Ge3SnO6 (R-3)

Ge3SnO6 was modelled from Pb3SnO6 (R-3) by replacing Pb by Ge.

We optimised the atoms and lattice with plane-wave PBEsol in our DFT code, keeping the symmetry. We then ran the hybrid HSE06 (VASP) and v2-sregTM (VASP) on the result. For comparison we relaxed it with the machine-learned potential MACE-MPA-0.

Computing times, on virtual CPUs of a shared AMD EPYC server
Method | k-points | One run
PBEsol (our DFT code) | 7×7×7 | 36 s on 1 CPU
r2SCAN (our DFT code) | 7×7×7 | 36 s on 1 CPU
v2-sregTM (VASP) | 7×7×7 | not given
DD-RSH-CAM (VASP) | 4×4×4 | not given
HSE06 (VASP) | 4×4×4 | not given
MACE-MPA-0 | n/a | under 1 s on 1 CPU
One run is the wall time to compute the 10-atom cell from scratch, at fixed geometry with those k-points, plus any analysis of its bands, orbitals and charges, which differs between methods. One run of DD-RSH-CAM (VASP) leaves out the run for its permittivity.

v2-sregTM is a simplified and regularised form of Tao and Mo's meta-GGA. v2-sregTM typically makes a semiconductor's gap 0.9 eV too narrow.

Band gap (eV): PBEsol gives 0.95, HSE06 gives 2.02, v2-sregTM gives 1.25
Formation energy (eV/atom): PBEsol gives −1.288, MACE-MPA-0 gives −1.358
Volume per atom (Å³): PBEsol gives 12.13, MACE-MPA-0 gives 12.67
Bulk modulus (GPa): PBEsol gives 110, MACE-MPA-0 gives 90
Harmonic-mean electron mass (m_e): PBEsol gives 0.847, v2-sregTM gives 0.680
Harmonic-mean hole mass (m_e): PBEsol gives 1.71, v2-sregTM gives 1.72
Shear modulus (GPa): PBEsol gives 73, MACE-MPA-0 gives 54

In PBEsol the gap is indirect; the valence edge is mainly O p and Ge s; the conduction edge is mainly O p, Ge s and Sn s. Local-orbital PBEsol in the program CP2K disagrees on the harmonic-mean electron mass, giving 1.951 m_e. The hybrid DD-RSH-CAM in the program VASP disagrees on the band gap, giving 2.66 eV.

At 0 K, PBEsol finds no imaginary vibration at the zone centre, though MACE-MPA-0 finds it unstable, with imaginary vibration at the zone centre (down to 30i cm⁻¹). r2SCAN in our DFT code relaxes the crystal into a higher symmetry, or very nearly so.

Trigonal, R-3 (No. 148, hexagonal axes), with a = 5.425 Å, c = 14.281 Å
O 18f (0.1286, 0.3475, 0.0680)
Sn 3b (0, 0, 1/2)
Ge 3a (0, 0, 0), 6c (0, 0, 0.2951)

Sn has 6 O at 2.07 Å; Ge has 6 O at 1.92 to 2.51 Å.